Trigonal ZnSnPAs from first principles

The starting structure is that of InP (P6_3mc), with In replaced by equal parts of Zn and Sn and half of the P replaced by As in one ordered arrangement.

How was it computed?
VASP relaxed the cell in PBEsol, with PBE PAW potentials (P, Zn, As, Sn_d), a 500 eV cutoff, Gaussian smearing of 0.1 eV. That geometry also served for the hybrid HSE06 (VASP) and rSCAN (VASP). A copy was also relaxed with the machine-learned potential MACE-MPA-0.

Computing times, on virtual CPUs of a shared server
Method | k-points | One run
PBEsol (VASP) | 11×11×6 | 1.9 min on 1 CPU
rSCAN (VASP) | 11×11×6 | 12 min on 1 CPU
HSE06 (VASP) | 6×6×3 | 4.4 min on 4 CPUs
MACE-MPA-0 | n/a | under 1 s on 1 CPU
One run is the wall time to compute the 4-atom cell from scratch, at fixed geometry with those k-points, plus any analysis of its bands, orbitals and charges, which differs between methods.

The formation energy's elemental references include orthorhombic P.

Where are the atoms?
The crystal is trigonal (P3m1). Its primitive cell in extended XYZ format, in Å:
4
Lattice="4.0328 0 0 -2.0164 -3.4925 0 0 0 -6.7066" pbc="T T T"
P 0 0 -0.644
Zn 0 -2.328 -0.253
As 0 -2.328 -4.361
Sn 0 0 -3.125

Zn has 1 As at 2.60 and 3 P at 2.36 Å; Sn has 3 As at 2.64 and 1 P at 2.48 Å.

What is known of its stability?
At 0 K, PBEsol finds no imaginary vibration at the zone centre.

What does the calculation predict?
Property | Method and value
Band gap (eV) | PBEsol gives 0.00, HSE06 gives 0.57, rSCAN gives 0.22
Formation energy (eV/atom) | PBEsol gives −0.125, MACE-MPA-0 gives −0.168
Volume per atom (Å³) | PBEsol gives 23.62, MACE-MPA-0 gives 24.95
Bulk modulus (GPa) | PBEsol gives 62, MACE-MPA-0 gives 51
Shear modulus (GPa) | PBEsol gives 32, MACE-MPA-0 gives 22
Highest TO phonon at Γ (cm⁻¹) | PBEsol gives 320, MACE-MPA-0 gives 316

It has no band gap in PBEsol.

What has been measured?
A sample of this composition has been made, with a cell that fits I-42d (Ramirez et al., 2024).